Crystal record: MgZn2Sc2O6 (R3m)

MgZn2Sc2O6 was derived from MgZn2In2O6 (R3m; itself made from Zn3In2O6 by substitution) by replacing In by Sc.

How was it computed?
r2SCAN: meta-GGA DFT (our DFT code), gave the structure
HSE06: hybrid DFT (our DFT code), at the r2SCAN geometry
PBEsol: plane-wave DFT (our DFT code), relaxed for itself

Computing times, on virtual CPUs of a shared AMD EPYC server
Method | k-points | One run
r2SCAN (our DFT code) | 8×8×8 | 77 s on 1 CPU
PBEsol (our DFT code) | 8×8×8 | 46 s on 1 CPU
r2SCAN+D3(BJ) (our DFT code) | 8×8×8 | 42 s on 1 CPU
TASK (VASP) | 8×8×8 | not given
HISS (our DFT code) | 5×5×5 | 72 s on 2 CPUs
HSE06 (our DFT code) | 5×5×5 | 44 s on 2 CPUs
One run is the wall time to compute the 11-atom cell from scratch, at fixed geometry with those k-points, plus any analysis of its bands, orbitals and charges, which differs between methods.

Where are the atoms?
The crystal is trigonal (R3m). Its primitive cell in POSCAR format:
MgZn2Sc2O6
1.0
0.4083 -2.86 -1.6679
-0.4083 2.86 -1.6679
13.5835 2.9121 1.6679
O Mg Zn Sc
6 1 2 2
Direct
0.8283 0.9142 0.7425
0.1674 0.0837 0.2511
0.3918 0.1959 0.5878
0.6234 0.8117 0.4351
0.6186 0.3093 0.9279
0.3808 0.6904 0.0712
0.4755 0.7377 0.2132
0.5255 0.2627 0.7882
0.2619 0.131 0.3929
0.0001 0.0001 0.0002
0.7268 0.8634 0.5901

Mg has 4 O at 1.97 to 2.00 Å; Zn has 4 O at 1.94 to 2.03 Å.

What is known of its stability?
At 0 K, r2SCAN finds no imaginary vibration at the zone centre.

What does the calculation predict?
Property | r2SCAN | HSE06 | PBEsol
Band gap (eV) | 3.02 | 4.26 | 2.52
Formation energy (eV/atom) | −2.792 | n/a | −2.593
Volume per atom (Å³) | 12.14 | n/a | 12.06
Mean static permittivity | 13.8 | n/a | 15.1
Bulk modulus (GPa) | n/a | n/a | 149
Harmonic-mean electron mass (m_e) | 0.778 | n/a | n/a

In r2SCAN the valence edge is mainly O p.